Relaxed structures: H2ZnO2

In H2ZnO2, a fraction x of the Zn atoms was replaced by Mg. Every composition used one cell of 10 atoms with 2 of these sites, and the atoms and the lattice relaxed.

H2ZnO2 (P-3m1), relaxed in PBE+D3(BJ):
{"group": "P-3m1", "cell": {"a": 3.219, "c": 4.546}, "sites": [["H", "2d", "1/3", "2/3", 0.4415], ["O", "2d", "1/3", "2/3", 0.2276], ["Zn", "1a", 0, 0, 0]]}

H2MgO2 (P-3m1), relaxed in PBE+D3(BJ):
{"group": "P-3m1", "cell": {"a": 3.159, "c": 4.609}, "sites": [["H", "2d", "1/3", "2/3", 0.564], ["Mg", "1a", 0, 0, 0], ["O", "2d", "1/3", "2/3", 0.7742]]}
